Relaxed structures: PtTe

In PtTe, one Te atom in 14 was replaced by S, Cl or As. All runs used one cell of 28 atoms, in which the atoms and the lattice relaxed.

PtTe (R-3m), relaxed in rVV10:
{"group": "R-3m", "cell": {"a": 4.045, "c": 20.674}, "sites": [["Pt", "6c", 0, 0, 0.1301], ["Te", "6c", 0, 0, 0.4021]]}

PtTe (R-3m), relaxed in HSE06+D3(BJ):
{"group": "R-3m", "cell": {"a": 3.927, "c": 19.188}, "sites": [["Pt", "6c", 0, 0, 0.1291], ["Te", "6c", 0, 0, 0.3993]]}

S substituting for Te in PtTe (R-3m), 1 in 14, relaxed in r2SCAN+D3(BJ):
{"group": "R3", "cell": {"a": 10.411, "c": 20.091}, "sites": [["Pt", "3a", 0, 0, 0.5846], ["Pt", "3a", 0, 0, 0.8421], ["Pt", "9b", 0.0468, 0.8073, 0.2523], ["Pt", "9b", 0.0491, 0.8106, 0.5104], ["Pt", "9b", 0.1369, 0.4289, 0.582], ["Pt", "9b", 0.153, 0.4418, 0.8424], ["S", "3a", 0, 0, 0.1276], ["Te", "3a", 0, 0, 0.3141], ["Te", "9b", 0.0418, 0.8087, 0.9793], ["Te", "9b", 0.0512, 0.8091, 0.7821], ["Te", "9b", 0.1419, 0.425, 0.1158], ["Te", "9b", 0.142, 0.4283, 0.3131]]}

S substituting for Te in PtTe (R-3m), 1 in 14, relaxed in rVV10:
{"group": "R3", "cell": {"a": 10.627, "c": 20.634}, "sites": [["Pt", "3a", 0, 0, 0.4435], ["Pt", "3a", 0, 0, 0.7013], ["Pt", "9b", 0.0414, 0.2377, 0.3705], ["Pt", "9b", 0.0443, 0.2246, 0.1099], ["Pt", "9b", 0.1403, 0.7133, 0.7001], ["Pt", "9b", 0.144, 0.716, 0.4419], ["S", "3a", 0, 0, 0.158], ["Te", "3a", 0, 0, 0.9718], ["Te", "9b", 0.047, 0.2383, 0.6394], ["Te", "9b", 0.0504, 0.2418, 0.8367], ["Te", "9b", 0.1423, 0.7087, 0.973], ["Te", "9b", 0.1423, 0.718, 0.1702]]}

S substituting for Te in PtTe (R-3m), 1 in 14, relaxed in HSE06+D3(BJ):
{"group": "R3", "cell": {"a": 10.316, "c": 19.156}, "sites": [["Pt", "3a", 0, 0, 0.7286], ["Pt", "3a", 0, 0, 0.9845], ["Pt", "9b", 0.0463, 0.8066, 0.3959], ["Pt", "9b", 0.0498, 0.8112, 0.6526], ["Pt", "9b", 0.1353, 0.4288, 0.7256], ["Pt", "9b", 0.1536, 0.4429, 0.9839], ["S", "3a", 0, 0, 0.2657], ["Te", "3a", 0, 0, 0.4589], ["Te", "9b", 0.0401, 0.8082, 0.1251], ["Te", "9b", 0.0511, 0.8093, 0.9228], ["Te", "9b", 0.1424, 0.4281, 0.4589], ["Te", "9b", 0.1425, 0.425, 0.2561]]}

Cl substituting for Te in PtTe (R-3m), 1 in 14, relaxed in r2SCAN+D3(BJ):
{"group": "R3", "cell": {"a": 10.438, "c": 20.136}, "sites": [["Cl", "3a", 0, 0, 0.7399], ["Pt", "3a", 0, 0, 0.0139], ["Pt", "3a", 0, 0, 0.2731], ["Pt", "9b", 0.0428, 0.2382, 0.9407], ["Pt", "9b", 0.0468, 0.2354, 0.6782], ["Pt", "9b", 0.1391, 0.7143, 0.2721], ["Pt", "9b", 0.1439, 0.7156, 0.0139], ["Te", "3a", 0, 0, 0.5476], ["Te", "9b", 0.0483, 0.2372, 0.2102], ["Te", "9b", 0.0497, 0.2407, 0.4075], ["Te", "9b", 0.1403, 0.7067, 0.5448], ["Te", "9b", 0.1433, 0.7167, 0.7412]]}

Cl substituting for Te in PtTe (R-3m), 1 in 14, relaxed in rVV10:
{"group": "R3", "cell": {"a": 10.655, "c": 20.643}, "sites": [["Cl", "3a", 0, 0, 0.7418], ["Pt", "3a", 0, 0, 0.0137], ["Pt", "3a", 0, 0, 0.2731], ["Pt", "9b", 0.0435, 0.238, 0.9404], ["Pt", "9b", 0.0468, 0.2366, 0.678], ["Pt", "9b", 0.1392, 0.714, 0.2723], ["Pt", "9b", 0.1437, 0.7154, 0.0139], ["Te", "3a", 0, 0, 0.5473], ["Te", "9b", 0.0487, 0.2374, 0.2102], ["Te", "9b", 0.0496, 0.2406, 0.4078], ["Te", "9b", 0.1405, 0.7071, 0.5443], ["Te", "9b", 0.1433, 0.7168, 0.7412]]}

Cl substituting for Te in PtTe (R-3m), 1 in 14, relaxed in HSE06+D3(BJ):
{"group": "R3", "cell": {"a": 10.349, "c": 19.16}, "sites": [["Cl", "3a", 0, 0, 0.1718], ["Pt", "3a", 0, 0, 0.4428], ["Pt", "3a", 0, 0, 0.7006], ["Pt", "9b", 0.0403, 0.2383, 0.3687], ["Pt", "9b", 0.0457, 0.232, 0.1086], ["Pt", "9b", 0.1386, 0.7138, 0.6997], ["Pt", "9b", 0.1447, 0.7168, 0.443], ["Te", "3a", 0, 0, 0.973], ["Te", "9b", 0.049, 0.2374, 0.6359], ["Te", "9b", 0.0505, 0.2403, 0.8389], ["Te", "9b", 0.139, 0.7042, 0.9705], ["Te", "9b", 0.1435, 0.7165, 0.172]]}

As substituting for Te in PtTe (R-3m), 1 in 14, relaxed in r2SCAN+D3(BJ):
{"group": "R3", "cell": {"a": 10.431, "c": 20.082}, "sites": [["As", "3a", 0, 0, 0.2677], ["Pt", "3a", 0, 0, 0.7271], ["Pt", "3a", 0, 0, 0.987], ["Pt", "9b", 0.0456, 0.8069, 0.3936], ["Pt", "9b", 0.0507, 0.8119, 0.6531], ["Pt", "9b", 0.1412, 0.4287, 0.7273], ["Pt", "9b", 0.1474, 0.436, 0.985], ["Te", "3a", 0, 0, 0.4545], ["Te", "9b", 0.0452, 0.8103, 0.1234], ["Te", "9b", 0.05, 0.8097, 0.9253], ["Te", "9b", 0.1432, 0.4282, 0.4557], ["Te", "9b", 0.144, 0.4259, 0.2577]]}

As substituting for Te in PtTe (R-3m), 1 in 14, relaxed in rVV10:
{"group": "R3", "cell": {"a": 10.65, "c": 20.643}, "sites": [["As", "3a", 0, 0, 0.1245], ["Pt", "3a", 0, 0, 0.5841], ["Pt", "3a", 0, 0, 0.8443], ["Pt", "9b", 0.0457, 0.8071, 0.2506], ["Pt", "9b", 0.0507, 0.8118, 0.5105], ["Pt", "9b", 0.1414, 0.4287, 0.5844], ["Pt", "9b", 0.1477, 0.4362, 0.8422], ["Te", "3a", 0, 0, 0.3117], ["Te", "9b", 0.0455, 0.8103, 0.9804], ["Te", "9b", 0.05, 0.8096, 0.7826], ["Te", "9b", 0.1432, 0.4283, 0.3127], ["Te", "9b", 0.144, 0.4258, 0.115]]}

As substituting for Te in PtTe (R-3m), 1 in 14, relaxed in HSE06+D3(BJ):
{"group": "R3", "cell": {"a": 10.336, "c": 19.141}, "sites": [["As", "3a", 0, 0, 0.2613], ["Pt", "3a", 0, 0, 0.7281], ["Pt", "3a", 0, 0, 0.9865], ["Pt", "9b", 0.0447, 0.805, 0.3945], ["Pt", "9b", 0.0516, 0.8128, 0.6524], ["Pt", "9b", 0.1395, 0.4285, 0.728], ["Pt", "9b", 0.1481, 0.438, 0.9842], ["Te", "3a", 0, 0, 0.4557], ["Te", "9b", 0.0433, 0.8109, 0.1268], ["Te", "9b", 0.051, 0.81, 0.9234], ["Te", "9b", 0.1436, 0.428, 0.4586], ["Te", "9b", 0.1445, 0.4254, 0.2551]]}
